Relaxed structures: La3Ag3In

Films of La3Ag3In were cut with (001) or (010) faces. Each has the bulk's composition, and bare surfaces. Indices refer to the conventional cell of the ordered crystal (P-1). The in-plane lattice was held at the bulk's, and all atoms relaxed.

The (001) surface of La3Ag3In (P-1), 14.6 Å film, relaxed in r2SCAN:
14
Lattice="6.091 -0.0188 0 -1.7334 4.2868 0 0 0 25.374" pbc="T T F"
Ag 0.216 2.591 6.47
La 3.183 3.797 6.524
Ag 4.592 1.875 8.605
La 1.666 0.688 8.664
In -0.07 2.477 11.032
La 2.997 3.727 11.019
Ag 1.794 0.738 12.094
Ag 4.174 1.709 13.28
In 4.305 4.257 14.342
La 1.237 3.008 14.355
La 4.301 1.759 16.71
Ag 1.376 0.572 16.769
La 1.051 2.937 18.85
Ag 4.018 4.143 18.904

The (001) surface of La3Ag3In (P-1), 14.6 Å film, relaxed in PBEsol:
14
Lattice="6.0746 0.0058 0 -1.7116 4.2293 0 0 0 25.374" pbc="T T F"
Ag 0.216 2.559 6.648
La 3.168 3.756 6.731
Ag 4.571 1.863 8.743
La 1.643 0.677 8.776
La 2.963 3.677 11.018
In -0.102 2.43 11.155
Ag 1.826 0.75 12.089
Ag 4.136 1.692 13.285
In 6.064 0.012 14.219
La 1.286 2.995 14.356
Ag 1.391 0.579 16.631
La 4.319 1.765 16.598
La 1.082 2.915 18.643
Ag 4.034 4.113 18.726

The (010) surface of La3Ag3In (P-1), 11.2 Å film, relaxed in r2SCAN:
28
Lattice="4.624 -0.0038 0 -2.3045 15.1272 0 0 0 22.2529" pbc="T T F"
La 2.315 6.121 6.667
La 0.006 12.044 6.906
La 2.307 1.472 7.015
Ag 0.004 8.292 7.037
In 2.317 9.706 7.165
Ag -0.002 3.772 7.432
Ag 2.315 14.319 7.643
In 0.006 6.174 8.915
Ag 2.321 11.911 9.138
Ag -0.001 1.563 9.216
La 2.317 3.927 9.935
Ag 2.319 7.286 9.957
La 0.01 9.577 9.952
La 0.011 14.329 9.984
La 0.01 1.764 12.269
La 0.011 6.517 12.301
Ag 2.326 8.804 12.296
La 2.327 12.163 12.318
Ag 0.022 14.53 13.037
Ag 2.323 4.178 13.115
In 0.015 9.919 13.338
Ag 2.33 1.771 14.61
Ag 0.023 12.322 14.821
In 2.328 6.383 15.088
Ag 0.017 7.801 15.216
La 2.338 14.617 15.238
La 0.014 4.049 15.347
La 2.33 9.969 15.586

The (010) surface of La3Ag3In (P-1), 11.2 Å film, relaxed in PBEsol:
28
Lattice="4.5625 -0.0013 0 -2.2661 14.5898 0 0 0 22.2529" pbc="T T F"
La 2.292 5.784 6.664
La 0.022 11.596 6.943
La 2.29 1.384 6.985
Ag 0.016 7.931 6.99
Ag 0.009 3.595 7.381
In 2.298 9.262 7.359
Ag 2.303 13.792 7.594
In 0.012 5.915 8.929
Ag 0.01 1.476 9.214
Ag 2.302 11.498 9.157
Ag 2.294 7.077 9.903
La 2.29 3.726 9.954
La 0.016 9.275 10.018
La 0.026 13.822 9.994
La 0.013 6.248 12.235
La 0.003 1.701 12.259
Ag 2.297 8.445 12.35
La 2.301 11.796 12.299
Ag 0.019 14.047 13.039
Ag 2.289 4.024 13.096
In 0.017 9.608 13.324
Ag 2.288 1.73 14.659
In 2.293 6.26 14.894
Ag 0.019 11.928 14.872
La 0.006 3.927 15.31
Ag 0.013 7.592 15.262
La 2.301 14.138 15.268
La 2.3 9.738 15.589
